Relaxed structures: HfTiV2O8

Biaxial strain was applied to HfTiV2O8 in the (010) plane. Positive strain is tensile. Indices refer to the conventional cell of the ordered crystal (C222). On the tetragonal axes of the simpler crystal in which Ti and Hf aren't told apart, (010) is of the type {001}. The atoms and the rest of the lattice relaxed, so that the only stress is the imposed one.

HfTiV2O8 (C222), spin-polarized, unstable to distortion according to a learned potential, relaxed in rSCAN (VASP):
{"group": "C222", "cell": {"a": 5.364, "b": 9.731, "c": 5.365}, "sites": [["Hf", "2a", 0, 0, 0], ["O", "4g", 0, 0.2167, 0], ["O", "4h", 0, 0.2875, 0.5], ["O", "8l", 0.2435, 0.4498, 0.2587], ["Ti", "2c", 0, 0.5, 0.5], ["V", "4k", 0.25, 0.25, 0.2536]]}

HfTiV2O8 (C222), -0.5% biaxial strain in the (010) plane, spin-polarized, relaxed in PBEsol (VASP):
{"group": "C222", "cell": {"a": 5.323, "b": 9.773, "c": 5.329}, "sites": [["Hf", "2a", 0, 0, 0], ["O", "4g", 0, 0.2162, 0], ["O", "4h", 0, 0.2865, 0.5], ["O", "8l", 0.2428, 0.4482, 0.2591], ["Ti", "2c", 0, 0.5, 0.5], ["V", "4k", 0.25, 0.25, 0.2543]]}

HfTiV2O8 (C222), -1% biaxial strain in the (010) plane, spin-polarized, relaxed in PBEsol (VASP):
{"group": "C222", "cell": {"a": 5.296, "b": 9.853, "c": 5.302}, "sites": [["Hf", "2a", 0, 0, 0], ["O", "4g", 0, 0.2148, 0], ["O", "4h", 0, 0.2872, 0.5], ["O", "8l", 0.2426, 0.447, 0.2591], ["Ti", "2c", 0, 0.5, 0.5], ["V", "4k", 0.25, 0.25, 0.2543]]}

HfTiV2O8 (C222), -1.5% biaxial strain in the (010) plane, spin-polarized, relaxed in PBEsol (VASP):
{"group": "C222", "cell": {"a": 5.269, "b": 9.937, "c": 5.275}, "sites": [["Hf", "2a", 0, 0, 0], ["O", "4g", 0, 0.2133, 0], ["O", "4h", 0, 0.2881, 0.5], ["O", "8l", 0.2424, 0.4458, 0.2592], ["Ti", "2c", 0, 0.5, 0.5], ["V", "4k", 0.25, 0.25, 0.2543]]}

HfTiV2O8 (C222), -1.5% biaxial strain in the (010) plane, spin-polarized, relaxed in rSCAN (VASP):
{"group": "C222", "cell": {"a": 5.284, "b": 9.966, "c": 5.286}, "sites": [["Hf", "2a", 0, 0, 0], ["O", "4g", 0, 0.2128, 0], ["O", "4h", 0, 0.2901, 0.5], ["O", "8l", 0.2429, 0.4465, 0.2587], ["Ti", "2c", 0, 0.5, 0.5], ["V", "4k", 0.25, 0.25, 0.2532]]}

HfTiV2O8 (C222), -1.5% biaxial strain in the (010) plane, other dimensions held, spin-polarized, relaxed in PBEsol (VASP):
{"group": "C222", "cell": {"a": 5.269, "b": 9.698, "c": 5.275}, "sites": [["Hf", "2a", 0, 0, 0], ["O", "4g", 0, 0.2176, 0], ["O", "4h", 0, 0.2853, 0.5], ["O", "8l", 0.2427, 0.4486, 0.2592], ["Ti", "2c", 0, 0.5, 0.5], ["V", "4k", 0.25, 0.25, 0.254]]}
